Relaxed structures: LaY5O9

Biaxial strain was applied to LaY5O9 in the (001) plane. Positive strain is tensile. Indices refer to the conventional cell of the ordered crystal (Cm). The atoms and the rest of the lattice relaxed, so that the only stress is the imposed one.

LaY5O9 (Cm), -0.8% biaxial strain in the (001) plane, relaxed in PBE (Quantum ESPRESSO):
{"group": "Cm", "cell": {"a": 14.015, "b": 3.524, "c": 8.783, "beta": 99.03}, "sites": [["La", "2a", 0.0409, 0, 0.8074], ["O", "2a", 0.0069, 0.5, 0.0068], ["O", "2a", 0.0189, 0.5, 0.6352], ["O", "2a", 0.1291, 0, 0.2886], ["O", "2a", 0.1832, 0, 0.9841], ["O", "2a", 0.1936, 0, 0.635], ["O", "2a", 0.2902, 0.5, 0.382], ["O", "2a", 0.3304, 0.5, 0.03], ["O", "2a", 0.3666, 0.5, 0.7147], ["O", "2a", 0.4663, 0, 0.3342], ["Y", "2a", 0.1329, 0.5, 0.484], ["Y", "2a", 0.1964, 0.5, 0.1431], ["Y", "2a", 0.3108, 0, 0.8635], ["Y", "2a", 0.3631, 0, 0.5079], ["Y", "2a", 0.4707, 0.5, 0.1835]]}

LaY5O9 (Cm), +0.8% biaxial strain in the (001) plane, relaxed in PBE (Quantum ESPRESSO):
{"group": "Cm", "cell": {"a": 14.241, "b": 3.581, "c": 8.715, "beta": 99.78}, "sites": [["La", "2a", 0.0398, 0, 0.8075], ["O", "2a", 0.008, 0.5, 0.0063], ["O", "2a", 0.02, 0.5, 0.6354], ["O", "2a", 0.1278, 0, 0.2916], ["O", "2a", 0.1839, 0, 0.9859], ["O", "2a", 0.1932, 0, 0.6378], ["O", "2a", 0.2895, 0.5, 0.3822], ["O", "2a", 0.3298, 0.5, 0.0288], ["O", "2a", 0.3676, 0.5, 0.713], ["O", "2a", 0.4641, 0, 0.331], ["Y", "2a", 0.134, 0.5, 0.4865], ["Y", "2a", 0.1967, 0.5, 0.1422], ["Y", "2a", 0.3097, 0, 0.8634], ["Y", "2a", 0.3641, 0, 0.5054], ["Y", "2a", 0.4715, 0.5, 0.183]]}

LaY5O9 (Cm), +1.6% biaxial strain in the (001) plane, relaxed in PBE (Quantum ESPRESSO):
{"group": "Cm", "cell": {"a": 14.354, "b": 3.609, "c": 8.681, "beta": 100.12}, "sites": [["La", "2a", 0.0395, 0, 0.8074], ["O", "2a", 0.0087, 0.5, 0.006], ["O", "2a", 0.0208, 0.5, 0.6354], ["O", "2a", 0.1269, 0, 0.2934], ["O", "2a", 0.1843, 0, 0.9869], ["O", "2a", 0.1934, 0, 0.6393], ["O", "2a", 0.2889, 0.5, 0.3824], ["O", "2a", 0.3295, 0.5, 0.0281], ["O", "2a", 0.3684, 0.5, 0.7121], ["O", "2a", 0.4624, 0, 0.3289], ["Y", "2a", 0.1349, 0.5, 0.4878], ["Y", "2a", 0.1968, 0.5, 0.1416], ["Y", "2a", 0.3093, 0, 0.8637], ["Y", "2a", 0.3645, 0, 0.5043], ["Y", "2a", 0.4717, 0.5, 0.1829]]}

LaY5O9 (Cm), +1.6% biaxial strain in the (001) plane, other dimensions held, relaxed in PBE (Quantum ESPRESSO):
{"group": "Cm", "cell": {"a": 14.354, "b": 3.609, "c": 8.752, "beta": 99.56}, "sites": [["La", "2a", 0.0396, 0, 0.8072], ["O", "2a", 0.0086, 0.5, 0.0058], ["O", "2a", 0.0206, 0.5, 0.6353], ["O", "2a", 0.1268, 0, 0.2921], ["O", "2a", 0.1839, 0, 0.9863], ["O", "2a", 0.1938, 0, 0.6379], ["O", "2a", 0.2886, 0.5, 0.3834], ["O", "2a", 0.3298, 0.5, 0.0287], ["O", "2a", 0.3685, 0.5, 0.7135], ["O", "2a", 0.4622, 0, 0.329], ["Y", "2a", 0.1351, 0.5, 0.4875], ["Y", "2a", 0.1971, 0.5, 0.1418], ["Y", "2a", 0.3093, 0, 0.8638], ["Y", "2a", 0.3644, 0, 0.5048], ["Y", "2a", 0.4717, 0.5, 0.1829]]}
